GaAl2AsSb2 (P3m1)

This crystal was modelled from GaAl2PSb2 (P3m1; itself made from AlSb by substitution) by replacing P by As.

How was it computed?
The geometry is from PBE (VASP, 450 eV cutoff) under symmetry constraints. Single-point runs followed with the hybrid HSE06@PBE (GPAW) and SCAN (GPAW). Values from the machine-learned potential PET-OMat-S+D3(BJ) follow a separate relaxation.

Computing times, on virtual CPUs of a shared server
Method | k-points | One run
PBE (VASP) | 8×8×1 | not given
SCAN (GPAW) | 8×8×1 | 9.8 min on 4 CPUs
HSE06@PBE (GPAW) | 4×4×1 | 71 s on 4 CPUs
PET-OMat-S+D3(BJ) | n/a | under 1 s on 1 CPU
One run is the wall time to compute the 12-atom cell from scratch, at fixed geometry with those k-points, plus any analysis of its bands, orbitals and charges, which differs between methods.

Where are the atoms?
The crystal is trigonal (P3m1). Its primitive cell in POSCAR format:
GaAl2AsSb2
1.0
4.2872 0 0
-2.1436 3.7128 0
0 0 21.0098
Al As Ga Sb
4 2 2 4
Direct
0 0 0.9902
0.3333 0.6667 0.6634
0 0 0.5101
0.6667 0.3333 0.3362
0.6667 0.3333 0.9557
0 0 0.6287
0.6667 0.3333 0.8367
0.3333 0.6667 0.1635
0.3333 0.6667 0.7916
0.6667 0.3333 0.4643
0.3333 0.6667 0.291
0 0 0.1185

What is known of its stability?
At 0 K, PET-OMat-S+D3(BJ) finds no imaginary vibration in a supercell of 48 atoms.

What does the calculation predict?
Property | Method and value
Band gap (eV) | PBE gives 0.16, HSE06@PBE gives 0.75, SCAN gives 0.41
Formation energy (eV/atom) | PBE gives −0.231, PET-OMat-S+D3(BJ) gives −0.148
Volume per atom (Å³) | PBE gives 27.87, PET-OMat-S+D3(BJ) gives 26.84
Bulk modulus (GPa) | PET-OMat-S+D3(BJ) gives 58

The PBE gap is so narrow that the bands may be crossed or inverted.